Relaxed structures from a DFT study of interstitial Ag in Si3N4 (P63/m)

They can include metastable forms and reference structures, such as a clean host or a free molecule. Learned potentials proposed many of the starting structures, and made any amorphous part.

A periodic cell (AgN48Si36, charge -5), relaxed in HSE06:
85
Lattice="3.8028 -6.5866 5.8122 -7.6055 0 5.8122 -3.8028 -6.5866 -5.8122" pbc="T T T"
N -2.682 -9.124 -2.183
Si -6.062 -7.99 -2.2
Ag -4.005 -6.619 -2.192
N -2.335 -4.43 -2.156
Si -1.733 -7.548 -2.118
N -7.219 -6.645 -2.07
Si -6.259 -5.365 -1.038
N -1.004 -10.977 -0.678
Si -3.619 -9.295 -0.73
N -5.242 -8.69 -0.703
Si -1.563 -5.019 -0.696
N -4.814 -4.252 -0.661
N -1.35 -1.921 -0.699
N -9.274 -6.778 -0.632
N -1.143 -6.694 -0.603
N -6.16 -6.336 0.619
N -7.633 -8.748 0.717
N -2.792 -8.718 0.711
N 0.031 -8.741 0.748
Si -6.03 -8.058 0.69
Si -1.349 -7.717 0.739
N -2.436 -4.615 0.748
Si -0.201 -10.449 0.762
Si -9.017 -7.699 0.774
Si -4.001 -3.85 0.759
N -3.803 -2.128 0.771
Si -2.192 -1.478 0.778
Si -6.223 -5.437 2.093
N -1.438 -2.184 2.146
Si -5.404 -11.626 2.207
N -3.834 -10.953 2.178
N -1.014 -10.828 2.184
Si -3.621 -9.265 2.171
N -5.213 -8.512 2.18
N -1.437 -6.811 2.21
N -8.892 -6.705 2.153
Si 1.417 -5.431 2.221
Si -1.608 -5.091 2.193
Si -9.159 -4.996 2.188
N -0.011 -4.483 2.168
N -4.806 -4.445 2.172
N -7.567 -4.341 2.186
Si 0.182 -2.769 2.198
Si -7.346 -2.624 2.228
Si -2.347 -12.036 2.584
N -2.819 -8.736 3.641
Si -6.11 -8.072 3.622
N -6.183 -6.336 3.607
Si -4.024 -3.975 3.639
N -3.801 -2.328 3.624
N -6.279 -11.132 3.651
Si -7.879 -10.387 3.657
Si -0.222 -10.443 3.667
N -7.713 -8.684 3.653
N 0.016 -8.713 3.663
Si 1.612 -8.072 3.667
Si -1.405 -7.741 3.659
N 1.46 -6.347 3.692
N -2.446 -4.705 3.652
N -6.528 -2.13 3.655
Si -4.944 -1.006 3.674
Si -5.435 -11.642 5.103
N -3.878 -10.936 5.141
Si -3.632 -9.26 5.093
N -5.202 -8.499 5.074
N -1.44 -6.792 5.102
Si -6.256 -5.428 5.089
Si -1.6 -5.066 5.12
N -4.824 -4.45 5.104
N -0.008 -4.436 5.147
N -7.582 -4.327 5.113
Si -7.348 -2.606 5.09
Si 1.41 -5.431 5.21
N -2.808 -8.745 6.535
N -2.457 -4.598 6.547
Si -4.026 -3.88 6.538
N -6.222 -11.122 6.573
Si -5.993 -8.076 6.551
Si -1.415 -7.717 6.564
N -6.137 -6.359 6.57
N -6.581 -2.203 6.603
N 1.469 -6.353 6.659
N -5.15 -8.505 8.014
N -1.585 -6.766 7.957
N -4.811 -4.398 7.994

A periodic cell (AgN48Si36, charge -4, net moment 1 μB), relaxed in HSE06:
85
Lattice="3.8028 -6.5866 5.8122 -7.6055 0 5.8122 -3.8028 -6.5866 -5.8122" pbc="T T T"
N -2.78 -8.698 -2.153
N -2.416 -4.63 -2.151
Si -1.357 -7.715 -2.075
N -6.185 -6.374 -2.145
N -0.992 -10.997 -0.712
Si -3.581 -9.333 -0.744
N -5.151 -8.546 -0.716
N -9.009 -6.803 -0.723
Si -6.219 -5.437 -0.695
Si -1.557 -5.087 -0.682
N -4.798 -4.445 -0.69
N -1.348 -1.965 -0.711
N -1.39 -6.793 -0.639
Si -0.217 -10.453 0.742
N -2.731 -9.03 0.666
N -7.58 -8.792 0.733
N 0.029 -8.776 0.725
Si -5.978 -8.136 0.742
Si -8.942 -7.732 0.749
N -2.326 -4.409 0.706
Si -3.971 -3.893 0.732
N -3.807 -2.171 0.739
Si -2.207 -1.521 0.728
N -6.234 -6.402 0.752
Si -1.45 -7.746 1.06
Si -2.401 -12.03 2.195
Si -5.403 -11.683 2.178
N -3.813 -11.055 2.195
N -0.991 -11.026 2.203
Si -3.492 -9.334 2.187
N -5.16 -8.633 2.195
N -8.987 -6.798 2.216
Ag -3.575 -6.636 2.151
N -0.501 -6.449 2.162
Si 1.084 -5.559 2.18
Si -6.217 -5.424 2.192
Si -9.201 -5.077 2.209
Si -1.551 -5.072 2.191
N -7.603 -4.397 2.211
N -4.848 -4.321 2.195
N 0.006 -4.2 2.18
Si -7.397 -2.677 2.2
Si 0.239 -2.562 2.193
N -1.35 -1.859 2.193
Si -1.487 -7.743 3.318
N -6.242 -11.225 3.64
Si -7.854 -10.521 3.607
N -7.597 -8.79 3.64
Si -5.998 -8.148 3.65
Si 1.58 -8.101 3.648
N -6.167 -6.399 3.623
Si -3.971 -3.87 3.648
N -3.797 -2.154 3.637
Si -5.196 -1.153 3.628
Si -0.203 -10.464 3.659
N -2.74 -9.043 3.713
N 0.018 -8.78 3.672
N 1.577 -6.385 3.687
N -2.348 -4.425 3.675
N -6.587 -2.178 3.654
Si -2.195 -1.511 3.652
N -1.465 -6.82 5.043
N 0.002 -4.46 5.036
Si -5.418 -11.674 5.105
Si -3.595 -9.329 5.116
N -5.168 -8.602 5.096
Si -6.169 -5.44 5.085
Si 1.42 -5.443 5.089
Si -1.592 -5.118 5.068
N -7.556 -4.401 5.09
N -4.802 -4.371 5.073
Si -7.385 -2.68 5.114
N -3.828 -11.04 5.172
Si -6.017 -8.1 6.544
Si -1.404 -7.735 6.473
N -6.007 -6.38 6.482
N -2.429 -4.628 6.544
N -6.572 -2.098 6.535
N -6.245 -11.235 6.562
N -2.788 -8.796 6.559
N 1.439 -6.381 6.552
Si -4.032 -3.94 6.58
N -5.17 -8.575 8.004
N -1.456 -6.821 7.983
N -4.872 -4.421 7.993

A periodic cell (AgN48Si36, charge +1), relaxed in DD-RSH-CAM:
85
Lattice="3.8028 -6.5866 5.8122 -7.6055 0 5.8122 -3.8028 -6.5866 -5.8122" pbc="T T T"
N -2.794 -8.766 -2.19
N -6.214 -6.376 -2.19
N -2.435 -4.608 -2.19
N -1.035 -10.988 -0.743
Si -3.609 -9.254 -0.736
N -5.188 -8.548 -0.734
N -9.02 -6.79 -0.742
N -1.428 -6.79 -0.736
Si -6.23 -5.427 -0.735
Si -1.606 -5.069 -0.736
N -4.829 -4.413 -0.736
N -1.39 -1.974 -0.742
Si -0.22 -10.493 0.72
N -7.618 -8.779 0.713
N -2.797 -8.763 0.714
N -0.012 -8.781 0.712
Si -6.027 -8.099 0.715
Si -8.998 -7.743 0.72
Si -1.396 -7.743 0.713
N -6.21 -6.376 0.715
N -2.436 -4.612 0.715
Si -4.019 -3.909 0.713
N -3.814 -2.192 0.713
Si -2.226 -1.517 0.72
Si -2.427 -12.015 2.17
Si -5.387 -11.641 2.153
N -3.808 -10.973 2.169
N -1.023 -11.004 2.167
Si -3.608 -9.254 2.163
N -5.197 -8.56 2.167
N -9.039 -6.791 2.166
N -1.413 -6.794 2.166
Si -6.228 -5.427 2.165
Si 1.351 -5.417 2.153
Si -9.212 -5.069 2.17
Si -1.606 -5.071 2.165
N -7.618 -4.397 2.168
N -4.834 -4.398 2.165
N -0.018 -4.385 2.169
Si -7.408 -2.695 2.153
Si 0.195 -2.668 2.171
N -1.382 -1.957 2.167
N -6.256 -11.207 3.62
Si -0.226 -10.511 3.623
Si -7.846 -10.433 3.619
N -2.812 -8.752 3.617
N -0.039 -8.792 3.618
N -7.617 -8.748 3.618
Si 1.537 -8.15 3.618
Si -6.02 -8.087 3.617
Si -9.011 -7.727 3.623
Si -1.412 -7.742 3.616
N -6.193 -6.369 3.618
N 1.411 -6.387 3.619
N -2.438 -4.63 3.618
Si -4.013 -3.923 3.616
N -6.598 -2.158 3.62
N -3.788 -2.209 3.619
Si -2.206 -1.512 3.624
Si -5.134 -1.168 3.619
Si -5.384 -11.637 5.086
N -3.807 -10.968 5.074
Si -3.608 -9.251 5.069
N -5.196 -8.558 5.069
N -1.415 -6.795 5.069
Si -6.226 -5.428 5.069
Si 1.346 -5.417 5.087
Si -1.608 -5.072 5.069
N -7.615 -4.4 5.073
N -4.831 -4.399 5.07
N -0.022 -4.386 5.073
Si -7.406 -2.7 5.086
N -6.24 -11.203 6.524
N -2.805 -8.752 6.527
Si -6.031 -8.103 6.518
Si -1.392 -7.744 6.519
N -6.196 -6.375 6.526
N 1.399 -6.376 6.525
N -2.442 -4.625 6.526
Si -4.021 -3.905 6.52
N -6.603 -2.175 6.525
N -5.196 -8.563 7.98
N -1.411 -6.791 7.981
N -4.838 -4.398 7.981
Ag -3.814 -6.584 9.482

A periodic cell (AgN48Si36, net moment 1 μB), relaxed in DD-RSH-CAM:
85
Lattice="3.8028 -6.5866 5.8122 -7.6055 0 5.8122 -3.8028 -6.5866 -5.8122" pbc="T T T"
N -2.796 -8.756 -2.194
N -6.184 -6.377 -2.194
N -2.428 -4.632 -2.194
N -1.056 -10.95 -0.74
Si -3.598 -9.256 -0.738
N -5.18 -8.551 -0.739
N -8.952 -6.786 -0.739
N -1.415 -6.8 -0.739
Si -6.214 -5.432 -0.739
Si -1.595 -5.079 -0.738
N -4.813 -4.415 -0.739
N -1.4 -2.03 -0.74
Si -0.212 -10.493 0.71
N -7.601 -8.785 0.713
N -2.791 -8.757 0.714
N -0.002 -8.78 0.713
Si -6.012 -8.103 0.714
Si -8.979 -7.746 0.71
Si -1.387 -7.745 0.714
N -6.186 -6.381 0.713
N -2.43 -4.628 0.713
Si -4.009 -3.918 0.713
N -3.807 -2.201 0.713
Si -2.217 -1.528 0.71
Si -2.408 -12.022 2.163
Si -5.364 -11.635 2.164
N -3.779 -10.972 2.16
N -1.008 -11.003 2.161
Si -3.591 -9.254 2.168
N -5.176 -8.552 2.165
N -9.023 -6.802 2.162
N -1.417 -6.797 2.165
Si -6.215 -5.44 2.167
Si 1.348 -5.418 2.163
Si -9.204 -5.08 2.163
Si -1.601 -5.073 2.167
N -7.61 -4.418 2.16
N -4.816 -4.417 2.164
N -0.019 -4.377 2.16
Si -7.393 -2.713 2.164
Si 0.205 -2.665 2.163
N -1.377 -1.962 2.161
N -6.169 -11.097 3.621
Si -7.822 -10.468 3.62
Si -0.208 -10.511 3.619
N -7.606 -8.761 3.619
N -2.79 -8.757 3.623
N -0.02 -8.797 3.619
Si -6.01 -8.107 3.62
Si 1.565 -8.13 3.619
Si -8.997 -7.74 3.619
Si -1.385 -7.741 3.621
N -6.186 -6.381 3.622
N 1.285 -6.384 3.62
N -2.431 -4.627 3.623
Si -4.014 -3.918 3.621
N -6.525 -2.285 3.62
N -3.783 -2.207 3.619
Si -2.203 -1.515 3.619
Si -5.154 -1.168 3.62
Si -5.365 -11.636 5.077
N -3.781 -10.968 5.082
Si -3.591 -9.251 5.077
N -5.176 -8.547 5.079
N -1.421 -6.798 5.079
Si -6.214 -5.441 5.077
Si 1.35 -5.418 5.077
Si -1.604 -5.074 5.077
N -7.605 -4.417 5.082
N -4.813 -4.42 5.079
N -0.021 -4.381 5.082
Si -7.394 -2.711 5.077
N -6.234 -11.213 6.516
N -2.787 -8.76 6.538
Si -6.017 -8.112 6.53
Si -1.378 -7.744 6.531
N -6.191 -6.383 6.537
N 1.418 -6.383 6.515
N -2.431 -4.622 6.538
Si -4.015 -3.91 6.531
N -6.592 -2.17 6.515
N -5.198 -8.61 7.98
N -1.355 -6.785 7.981
N -4.856 -4.371 7.98
Ag -3.803 -6.589 9.452

A periodic cell (AgN48Si36, charge -1), relaxed in DD-RSH-CAM:
85
Lattice="3.8028 -6.5866 5.8122 -7.6055 0 5.8122 -3.8028 -6.5866 -5.8122" pbc="T T T"
N -2.683 -8.95 -2.201
N -6.432 -6.374 -2.201
N -2.283 -4.426 -2.2
Si -4.003 -3.979 -2.195
Ag -3.79 -6.595 -2.14
N -0.999 -11.024 -0.74
Si -3.584 -9.302 -0.748
N -5.216 -8.676 -0.73
N -9.032 -6.802 -0.734
N -1.28 -6.784 -0.732
Si -6.247 -5.421 -0.749
Si -1.551 -5.054 -0.749
N -4.898 -4.309 -0.72
N -1.355 -1.957 -0.734
Si -0.211 -10.501 0.715
N -7.605 -8.796 0.709
N -2.783 -8.752 0.691
N 0.018 -8.792 0.704
Si -6.014 -8.126 0.702
Si -1.357 -7.751 0.701
Si -8.973 -7.745 0.718
N -6.173 -6.391 0.691
N -2.427 -4.637 0.692
Si -4.011 -3.903 0.703
N -3.794 -2.192 0.712
Si -2.201 -1.532 0.717
N -3.822 -10.962 2.142
N -1.083 -10.922 2.142
N -7.563 -4.389 2.143
N 0.004 -4.433 2.147
N -1.396 -2.067 2.15
Si -2.452 -12.007 2.162
Si -5.399 -11.664 2.163
Si -3.592 -9.252 2.151
N -5.18 -8.554 2.158
N -8.914 -6.783 2.153
N -1.401 -6.817 2.159
Si 1.398 -5.454 2.164
Si -6.194 -5.439 2.15
Si -1.592 -5.094 2.152
Si -9.154 -5.049 2.162
N -4.796 -4.415 2.161
Si -7.38 -2.67 2.165
Si 0.222 -2.724 2.159
N -6.237 -11.211 3.615
Si -7.825 -10.495 3.613
N -7.599 -8.786 3.61
N -2.801 -8.752 3.608
N 0.004 -8.812 3.61
Si -6.014 -8.105 3.612
Si 1.594 -8.148 3.614
Si -1.37 -7.773 3.611
Si -8.994 -7.737 3.617
N -6.161 -6.377 3.609
N 1.423 -6.408 3.614
N -2.419 -4.653 3.61
Si -3.987 -3.913 3.612
N -6.566 -2.171 3.616
N -3.782 -2.203 3.613
Si -2.175 -1.502 3.615
Si -5.149 -1.152 3.614
Si -5.404 -11.663 5.07
N -3.823 -10.971 5.084
Si -3.589 -9.262 5.067
N -5.173 -8.558 5.06
N -1.4 -6.811 5.058
Si 1.4 -5.458 5.067
Si -6.203 -5.435 5.065
Si -1.583 -5.088 5.066
N -7.568 -4.383 5.084
N -4.801 -4.416 5.061
N 0.013 -4.428 5.079
Si -7.378 -2.666 5.067
N -6.227 -11.21 6.534
N -2.792 -8.747 6.521
Si -6 -8.11 6.513
Si -1.378 -7.749 6.513
N -6.161 -6.387 6.518
N 1.418 -6.39 6.534
N -2.429 -4.648 6.518
Si -4.002 -3.926 6.515
N -6.576 -2.182 6.533
N -5.161 -8.551 7.964
N -1.42 -6.801 7.963
N -4.806 -4.433 7.965

A periodic cell (AgN48Si36, charge -2, net moment 1 μB), relaxed in DD-RSH-CAM:
85
Lattice="3.8028 -6.5866 5.8122 -7.6055 0 5.8122 -3.8028 -6.5866 -5.8122" pbc="T T T"
N -2.41 -4.634 -2.152
N -2.788 -8.705 -2.146
Si -1.369 -7.73 -2.077
N -6.177 -6.372 -2.15
N -0.997 -10.988 -0.706
Si -3.582 -9.311 -0.726
N -5.167 -8.561 -0.717
N -8.997 -6.806 -0.725
Si -6.207 -5.435 -0.7
Si -1.559 -5.085 -0.69
N -4.792 -4.434 -0.699
N -1.357 -1.981 -0.704
N -1.415 -6.801 -0.617
Si -0.205 -10.464 0.743
N -2.754 -8.928 0.698
N -7.596 -8.802 0.738
N 0.022 -8.774 0.748
Si -6.006 -8.147 0.736
Si -8.955 -7.737 0.749
N -2.362 -4.498 0.728
Si -3.98 -3.878 0.726
N -3.802 -2.17 0.726
Si -2.204 -1.508 0.732
N -6.178 -6.401 0.754
Si -1.408 -7.72 1.015
Si -2.399 -12.027 2.196
Si -5.401 -11.684 2.179
N -3.808 -11.04 2.196
N -0.995 -11.014 2.2
Si -3.534 -9.333 2.191
N -5.173 -8.614 2.193
N -8.983 -6.802 2.224
Ag -3.62 -6.617 2.183
N -0.563 -6.475 2.2
Si 1.135 -5.551 2.19
Si -6.239 -5.422 2.193
Si -9.199 -5.081 2.204
Si -1.498 -5.002 2.19
N -7.607 -4.391 2.201
N -4.816 -4.383 2.188
N 0.036 -4.211 2.179
Si -7.398 -2.67 2.193
Si 0.243 -2.56 2.193
N -1.361 -1.894 2.193
Si -1.407 -7.736 3.376
N -6.235 -11.226 3.638
Si -7.848 -10.53 3.614
N -6.161 -6.396 3.626
N -2.374 -4.51 3.649
Si -3.978 -3.873 3.648
N -6.579 -2.184 3.645
N -3.793 -2.166 3.629
Si -2.196 -1.505 3.648
Si -5.189 -1.155 3.621
Si -0.192 -10.479 3.65
N -2.753 -8.939 3.685
N -7.607 -8.796 3.65
N 0.026 -8.786 3.653
Si -6.016 -8.148 3.654
Si 1.599 -8.105 3.654
N 1.546 -6.389 3.694
N -1.471 -6.827 5.006
Si -5.404 -11.674 5.098
N -3.81 -11.028 5.143
Si -3.591 -9.315 5.103
N -5.172 -8.599 5.093
Si -6.174 -5.439 5.09
Si 1.422 -5.436 5.095
Si -1.586 -5.108 5.071
N -7.564 -4.401 5.092
N -4.797 -4.387 5.074
N 0.005 -4.441 5.059
Si -7.382 -2.678 5.107
N -2.785 -8.798 6.55
Si -6.011 -8.104 6.542
Si -1.408 -7.746 6.469
N -6.058 -6.385 6.491
N -2.424 -4.637 6.539
N -6.577 -2.106 6.534
N -6.231 -11.228 6.557
N 1.431 -6.374 6.554
Si -4.031 -3.951 6.58
N -5.168 -8.564 8.003
N -1.436 -6.82 7.964
N -4.867 -4.441 7.998

A periodic cell (AgN48Si36, charge -3), relaxed in DD-RSH-CAM:
85
Lattice="3.8028 -6.5866 5.8122 -7.6055 0 5.8122 -3.8028 -6.5866 -5.8122" pbc="T T T"
N -2.765 -8.825 -2.155
N -7.084 -6.693 -2.172
N -2.414 -4.529 -2.161
Ag -3.966 -6.534 -2.126
Si -6.19 -5.377 -1.058
N -1.01 -10.949 -0.706
Si -3.63 -9.285 -0.693
N -5.256 -8.713 -0.671
N -1.41 -6.761 -0.723
Si -1.595 -5.015 -0.707
N -1.375 -1.929 -0.694
N -9.158 -6.778 -0.645
N -4.829 -4.207 -0.649
N -6.19 -6.347 0.636
Si -0.197 -10.431 0.736
N -2.81 -8.721 0.729
N 0.015 -8.715 0.694
Si -6.044 -8.06 0.715
Si -1.393 -7.726 0.731
N -2.43 -4.609 0.748
N -7.646 -8.755 0.757
Si -9.035 -7.722 0.754
Si -4.005 -3.841 0.768
N -3.8 -2.123 0.791
Si -2.208 -1.449 0.786
N -1.028 -10.791 2.145
Si -6.228 -5.43 2.094
Si -5.405 -11.647 2.19
N -3.855 -10.939 2.167
Si -3.621 -9.255 2.19
N -5.197 -8.505 2.186
N -9.043 -6.764 2.218
N -1.42 -6.789 2.181
Si 1.393 -5.417 2.227
Si -1.6 -5.068 2.196
Si -9.188 -5.011 2.192
N -4.809 -4.451 2.183
N -7.597 -4.363 2.194
N -0.003 -4.414 2.215
Si 0.173 -2.703 2.198
Si -7.358 -2.63 2.231
N -1.435 -2.104 2.179
Si -2.402 -11.94 2.539
N -7.604 -8.763 3.642
N -2.809 -8.727 3.642
N 0.01 -8.706 3.646
Si -6.015 -8.067 3.638
Si -1.398 -7.723 3.649
N -6.227 -6.348 3.62
N -6.246 -11.185 3.653
Si -7.813 -10.483 3.65
Si -0.274 -10.423 3.654
Si 1.6 -8.061 3.669
Si -8.983 -7.742 3.65
N 1.446 -6.337 3.694
N -2.437 -4.698 3.652
Si -4.028 -4 3.651
N -3.796 -2.36 3.67
N -6.536 -2.14 3.658
Si -2.248 -1.499 3.66
Si -4.89 -1.017 3.654
Si -5.393 -11.646 5.112
N -3.843 -10.954 5.114
Si -3.603 -9.276 5.102
N -5.176 -8.5 5.097
N -1.427 -6.786 5.102
Si -6.251 -5.416 5.093
Si -1.594 -5.063 5.117
N -4.827 -4.463 5.117
N -7.611 -4.356 5.11
N 0.007 -4.41 5.118
Si -7.374 -2.618 5.076
Si 1.416 -5.419 5.202
N -2.806 -8.752 6.549
N -2.458 -4.609 6.549
Si -4.022 -3.89 6.545
N -6.229 -11.151 6.563
Si -6 -8.066 6.557
Si -1.417 -7.723 6.563
N -6.208 -6.349 6.569
N -6.605 -2.192 6.584
N 1.478 -6.32 6.665
N -5.17 -8.516 8.018
N -1.555 -6.775 7.961
N -4.822 -4.389 8.008

A periodic cell (AgN48Si36, charge -4, net moment 1 μB), relaxed in DD-RSH-CAM:
85
Lattice="3.8028 -6.5866 5.8122 -7.6055 0 5.8122 -3.8028 -6.5866 -5.8122" pbc="T T T"
N -2.781 -8.699 -2.152
N -2.412 -4.632 -2.155
Si -1.358 -7.716 -2.075
N -6.182 -6.372 -2.147
N -0.99 -10.996 -0.713
Si -3.589 -9.329 -0.744
N -5.16 -8.544 -0.714
N -9.008 -6.808 -0.724
Si -6.212 -5.433 -0.697
Si -1.553 -5.092 -0.687
N -4.794 -4.438 -0.691
N -1.348 -1.959 -0.711
N -1.383 -6.796 -0.642
Si -0.213 -10.454 0.74
N -2.749 -9.024 0.671
N -7.584 -8.793 0.733
N 0.03 -8.778 0.726
Si -5.986 -8.13 0.743
Si -8.947 -7.736 0.749
N -2.322 -4.415 0.702
Si -3.962 -3.891 0.73
N -3.806 -2.171 0.74
Si -2.208 -1.516 0.727
N -6.223 -6.393 0.755
Si -1.451 -7.751 1.069
Si -2.398 -12.028 2.194
Si -5.403 -11.692 2.177
N -3.814 -11.06 2.196
N -0.99 -11.022 2.202
Si -3.505 -9.343 2.187
N -5.165 -8.621 2.195
N -8.987 -6.802 2.213
Ag -3.592 -6.633 2.158
N -0.497 -6.449 2.159
Si 1.075 -5.557 2.179
Si -6.218 -5.416 2.195
Si -9.199 -5.083 2.209
Si -1.543 -5.078 2.188
N -7.603 -4.394 2.209
N -4.836 -4.33 2.193
N 0.004 -4.197 2.182
Si -7.402 -2.673 2.197
Si 0.235 -2.562 2.196
N -1.356 -1.861 2.193
Si -1.486 -7.754 3.312
N -6.233 -11.229 3.642
Si -7.844 -10.522 3.608
N -7.597 -8.79 3.641
Si 1.579 -8.096 3.649
N -6.166 -6.39 3.625
Si -3.963 -3.875 3.65
N -3.797 -2.159 3.636
Si -5.197 -1.16 3.629
Si -0.196 -10.464 3.656
N -2.756 -9.04 3.709
N 0.023 -8.783 3.672
Si -6.002 -8.14 3.65
N 1.565 -6.381 3.686
N -2.343 -4.434 3.675
N -6.59 -2.181 3.652
Si -2.197 -1.509 3.652
N -1.456 -6.825 5.047
N 0.003 -4.456 5.039
Si -5.414 -11.68 5.107
Si -3.603 -9.329 5.115
N -5.173 -8.597 5.095
Si -6.167 -5.434 5.089
Si 1.421 -5.439 5.087
Si -1.586 -5.125 5.067
N -7.556 -4.397 5.09
N -4.796 -4.37 5.076
Si -7.388 -2.678 5.115
N -3.825 -11.042 5.17
Si -6.02 -8.096 6.543
Si -1.405 -7.738 6.475
N -6.018 -6.377 6.483
N -2.422 -4.63 6.543
N -6.575 -2.102 6.537
N -6.241 -11.237 6.563
N -2.791 -8.798 6.557
N 1.442 -6.376 6.551
Si -4.024 -3.943 6.583
N -5.171 -8.565 8.004
N -1.454 -6.828 7.986
N -4.863 -4.418 7.996

A periodic cell (AgN48Si36, charge -5), relaxed in DD-RSH-CAM:
85
Lattice="3.8028 -6.5866 5.8122 -7.6055 0 5.8122 -3.8028 -6.5866 -5.8122" pbc="T T T"
N -2.696 -9.123 -2.182
Si -6.069 -7.989 -2.199
Ag -4.001 -6.615 -2.195
N -2.33 -4.441 -2.155
Si -1.732 -7.555 -2.121
N -7.212 -6.643 -2.072
Si -6.262 -5.358 -1.033
N -1.003 -10.973 -0.677
Si -3.626 -9.299 -0.727
N -5.243 -8.682 -0.702
Si -1.557 -5.025 -0.692
N -4.8 -4.257 -0.666
N -1.356 -1.92 -0.7
N -9.258 -6.78 -0.635
N -1.15 -6.701 -0.601
N -6.165 -6.334 0.626
N -7.633 -8.751 0.717
N -2.795 -8.725 0.714
Si -6.033 -8.055 0.692
Si -1.353 -7.72 0.741
N -2.43 -4.615 0.75
Si -0.196 -10.449 0.762
N 0.028 -8.74 0.75
Si -9.017 -7.703 0.771
Si -3.996 -3.856 0.757
N -3.805 -2.133 0.769
Si -2.197 -1.474 0.776
N -8.89 -6.712 2.149
Si -6.222 -5.429 2.096
N -1.441 -2.174 2.144
Si -5.403 -11.63 2.205
N -3.838 -10.95 2.179
N -1.001 -10.831 2.186
Si -3.628 -9.264 2.173
N -5.217 -8.507 2.182
N -1.439 -6.815 2.213
Si 1.417 -5.425 2.218
Si -1.605 -5.095 2.193
Si -9.157 -5.004 2.186
N -0.012 -4.48 2.169
N -4.802 -4.442 2.174
N -7.57 -4.339 2.186
Si 0.175 -2.767 2.195
Si -7.352 -2.621 2.23
Si -2.35 -12.027 2.583
N -2.822 -8.738 3.642
Si -6.11 -8.068 3.624
N -6.185 -6.333 3.609
Si -4.019 -3.975 3.64
N -3.8 -2.33 3.624
N -6.277 -11.144 3.65
Si -7.872 -10.39 3.658
Si -0.211 -10.437 3.666
N -7.707 -8.689 3.654
N 0.017 -8.709 3.662
Si 1.612 -8.067 3.666
Si -1.408 -7.744 3.66
N 1.459 -6.343 3.688
N -2.44 -4.704 3.652
N -6.532 -2.127 3.654
Si -4.933 -1.004 3.673
Si -5.433 -11.645 5.105
N -3.881 -10.933 5.14
Si -3.637 -9.258 5.094
N -5.205 -8.495 5.077
N -1.442 -6.798 5.103
Si -6.252 -5.423 5.089
Si -1.6 -5.073 5.121
N -4.821 -4.447 5.105
N -0.011 -4.438 5.146
N -7.582 -4.327 5.112
Si -7.354 -2.605 5.086
Si 1.411 -5.427 5.206
N -2.812 -8.745 6.537
N -2.457 -4.604 6.547
Si -4.022 -3.882 6.539
N -6.221 -11.127 6.573
Si -5.998 -8.071 6.55
Si -1.416 -7.722 6.565
N -6.14 -6.355 6.569
N -6.586 -2.202 6.598
N 1.463 -6.35 6.652
N -5.155 -8.503 8.012
N -1.572 -6.768 7.956
N -4.81 -4.395 7.995

A periodic cell (AgN48Si36, charge +3), relaxed in DD-RSH-CAM:
85
Lattice="3.8028 -6.5866 5.8122 -7.6055 0 5.8122 -3.8028 -6.5866 -5.8122" pbc="T T T"
N -2.862 -8.867 -2.203
Si -1.522 -7.895 -2.193
N -6.163 -6.372 -2.195
N -2.501 -4.566 -2.194
N -1.057 -10.967 -0.762
N -1.547 -6.806 -0.757
Si -6.202 -5.438 -0.752
Si -3.637 -9.323 -0.721
N -5.189 -8.587 -0.747
N -9.042 -6.799 -0.74
Si -1.792 -5.037 -0.671
N -4.845 -4.364 -0.731
N -1.396 -2.008 -0.743
Si -0.286 -10.462 0.685
N -2.798 -8.792 0.707
N -0.02 -8.757 0.7
N -7.598 -8.746 0.747
Si -5.988 -8.138 0.707
Si -8.995 -7.77 0.678
Si -1.416 -7.768 0.749
N -6.09 -6.405 0.694
Si -4.039 -3.816 0.701
N -3.81 -2.138 0.696
Si -2.215 -1.498 0.712
N -2.487 -4.583 0.765
Si -5.949 -5.48 2.09
Si -9.407 -5.037 2.091
N -7.595 -4.475 2.091
N -0.011 -4.436 2.081
Si 0.157 -2.719 2.137
Si -2.419 -12.025 2.16
Si -5.396 -11.657 2.171
N -3.803 -11.006 2.191
N -1.046 -10.965 2.152
Si -3.589 -9.301 2.173
N -5.182 -8.623 2.156
N -9.151 -6.809 2.18
N -1.461 -6.798 2.167
Si 1.409 -5.441 2.182
Si -1.613 -5.085 2.188
N -4.779 -4.308 2.173
Si -7.399 -2.647 2.177
N -1.391 -1.983 2.154
N -6.231 -11.185 3.617
Si -7.819 -10.503 3.623
Si -0.295 -10.43 3.609
N -7.628 -8.751 3.624
N -2.801 -8.792 3.632
N -0.033 -8.743 3.612
Si -5.958 -8.193 3.623
Si 1.566 -8.112 3.623
Si -1.427 -7.732 3.634
N -5.776 -6.411 3.626
N 1.424 -6.388 3.618
Ag -7.825 -5.849 3.62
N -2.414 -4.606 3.629
Si -3.951 -3.85 3.632
N -6.583 -2.216 3.623
N -3.791 -2.156 3.626
Si -2.195 -1.505 3.616
Si -5.183 -1.152 3.612
Si -5.413 -11.663 5.051
N -3.808 -11.014 5.149
Si -3.589 -9.293 5.088
N -5.192 -8.638 5.095
N -1.472 -6.795 5.081
Si 1.376 -5.441 5.068
Si -1.61 -5.08 5.089
N -7.586 -4.468 5.146
N -0.018 -4.434 5.073
N -4.747 -4.327 5.1
Si -7.408 -2.637 5.062
Si -5.938 -5.482 5.162
N -6.307 -11.184 6.465
N -2.79 -8.792 6.544
Si -6.012 -8.157 6.536
Si -1.406 -7.723 6.531
N 1.436 -6.374 6.52
N -2.416 -4.6 6.542
N -6.597 -2.204 6.519
N -6.096 -6.419 6.553
Si -3.967 -3.871 6.572
N -5.203 -8.628 7.995
N -1.446 -6.794 7.986
N -4.825 -4.383 7.982
